Relaxed structures: KNbO3

A uniaxial stress strained KNbO3 along [11-20]. Positive strain is tensile. The atoms and the rest of the lattice relaxed, so that the only stress is the imposed one.

KNbO3 (R3m), relaxed in BLYP (SIESTA):
{"group": "R3m", "cell": {"a": 5.802, "c": 7.148}, "sites": [["K", "3a", 0, 0, 0.9984], ["Nb", "3a", 0, 0, 0.4856], ["O", "9b", 0.0038, 0.5019, 0.0187]]}

KNbO3 (R3m), +1.5% uniaxial strain along [11-20], relaxed in r2SCAN (VASP):
{"group": "Cm", "cell": {"a": 5.737, "b": 5.765, "c": 3.96, "beta": 90.01}, "sites": [["K", "2a", 0.4981, 0.5, 0.9924], ["Nb", "2a", 0.4828, 0, 0.4933], ["O", "2a", 0.0217, 0.5, 0.9913], ["O", "4b", 0.2687, 0.2451, 0.4915]]}

KNbO3 (R3m), +1.5% uniaxial strain along [11-20], relaxed in PBEsol (VASP):
{"group": "Cm", "cell": {"a": 5.691, "b": 5.741, "c": 3.953, "beta": 90.0}, "sites": [["K", "2a", 0.001, 0, 0.9919], ["Nb", "2a", 0.0144, 0.5, 0.4917], ["O", "2a", 0.4792, 0, 0.9921], ["O", "4b", 0.2326, 0.2535, 0.4921]]}

KNbO3 (R3m), +1.5% uniaxial strain along [11-20], relaxed in LDA (Quantum ESPRESSO):
{"group": "Cm", "cell": {"a": 5.6, "b": 5.683, "c": 3.931, "beta": 90.01}, "sites": [["K", "2a", 0.4996, 0.5, 0.9913], ["Nb", "2a", 0.0097, 0.5, 0.4902], ["O", "2a", 0.481, 0, 0.9927], ["O", "4b", 0.2348, 0.2511, 0.4929]]}

KNbO3 (R3m), +1.5% uniaxial strain along [11-20], relaxed in BLYP (SIESTA):
{"group": "Cm", "cell": {"a": 5.907, "b": 5.889, "c": 4.017, "beta": 90.01}, "sites": [["K", "2a", 0.4944, 0.5, 0.9921], ["Nb", "2a", 0.4793, 0, 0.4924], ["O", "2a", 0.0241, 0.5, 0.9918], ["O", "4b", 0.2712, 0.2431, 0.4918]]}

KNbO3 (R3m), +3% uniaxial strain along [11-20], relaxed in r2SCAN (VASP):
{"group": "Cm", "cell": {"a": 5.738, "b": 5.851, "c": 3.944, "beta": 90.0}, "sites": [["K", "2a", 0.003, 0, 0.0081], ["Nb", "2a", 0.0194, 0.5, 0.5082], ["O", "2a", 0.4755, 0, 0.008], ["O", "4b", 0.231, 0.2575, 0.5079]]}

KNbO3 (R3m), +3% uniaxial strain along [11-20], relaxed in PBEsol (VASP):
{"group": "Amm2", "cell": {"a": 3.941, "b": 5.826, "c": 5.686}, "sites": [["K", "2b", 0.5, 0, 0.002], ["Nb", "2a", 0, 0, 0.5167], ["O", "2b", 0.5, 0, 0.4768], ["O", "4d", 0, 0.2442, 0.7322]]}

KNbO3 (R3m), +3% uniaxial strain along [11-20], relaxed in LDA (Quantum ESPRESSO):
{"group": "Amm2", "cell": {"a": 3.92, "b": 5.767, "c": 5.584}, "sites": [["K", "2b", 0.5, 0, 0.0004], ["Nb", "2a", 0, 0, 0.5119], ["O", "2b", 0.5, 0, 0.4787], ["O", "4d", 0, 0.2469, 0.7345]]}

KNbO3 (R3m), +3% uniaxial strain along [11-20], relaxed in BLYP (SIESTA):
{"group": "Amm2", "cell": {"a": 3.998, "b": 5.976, "c": 5.925}, "sites": [["K", "2b", 0.5, 0, 0.0072], ["Nb", "2a", 0, 0, 0.5231], ["O", "2b", 0.5, 0, 0.4729], ["O", "4d", 0, 0.2402, 0.7283]]}

KNbO3 (R3m), +4.5% uniaxial strain along [11-20], relaxed in r2SCAN (VASP):
{"group": "Cm", "cell": {"a": 5.744, "b": 5.936, "c": 3.929, "beta": 90.0}, "sites": [["K", "2a", 0.0041, 0, 0.9921], ["Nb", "2a", 0.0216, 0.5, 0.4922], ["O", "2a", 0.4729, 0, 0.9919], ["O", "4b", 0.2307, 0.2603, 0.4919]]}

KNbO3 (R3m), +4.5% uniaxial strain along [11-20], relaxed in PBEsol (VASP):
{"group": "Amm2", "cell": {"a": 3.925, "b": 5.911, "c": 5.689}, "sites": [["K", "2b", 0.5, 0, 0.0031], ["Nb", "2a", 0, 0, 0.5191], ["O", "2b", 0.5, 0, 0.474], ["O", "4d", 0, 0.2414, 0.7319]]}

KNbO3 (R3m), +4.5% uniaxial strain along [11-20], relaxed in LDA (Quantum ESPRESSO):
{"group": "Amm2", "cell": {"a": 3.906, "b": 5.851, "c": 5.574}, "sites": [["K", "2b", 0.5, 0, 0.0013], ["Nb", "2a", 0, 0, 0.5145], ["O", "2b", 0.5, 0, 0.4757], ["O", "4d", 0, 0.2446, 0.7342]]}

KNbO3 (R3m), +4.5% uniaxial strain along [11-20], relaxed in BLYP (SIESTA):
{"group": "Amm2", "cell": {"a": 3.977, "b": 6.063, "c": 5.95}, "sites": [["K", "2b", 0.5, 0, 0.009], ["Nb", "2a", 0, 0, 0.5255], ["O", "2b", 0.5, 0, 0.4697], ["O", "4d", 0, 0.2371, 0.7278]]}

KNbO3 (R3m), +4.5% uniaxial strain along [11-20], other dimensions held, relaxed in r2SCAN (VASP):
{"group": "Cm", "cell": {"a": 5.695, "b": 5.936, "c": 4.022, "beta": 90.22}, "sites": [["K", "2a", 0.4977, 0.5, 0.9978], ["Nb", "2a", 0.4813, 0, 0.5072], ["O", "2a", 0.0207, 0.5, 0.9818], ["O", "4b", 0.2702, 0.2412, 0.4865]]}

KNbO3 (R3m), +4.5% uniaxial strain along [11-20], other dimensions held, relaxed in BLYP (SIESTA):
{"group": "Cm", "cell": {"a": 5.825, "b": 6.063, "c": 4.111, "beta": 90.32}, "sites": [["K", "2a", 0.4952, 0.5, 0.0011], ["Nb", "2a", 0.4792, 0, 0.5119], ["O", "2a", 0.0215, 0.5, 0.9775], ["O", "4b", 0.2721, 0.2398, 0.4847]]}
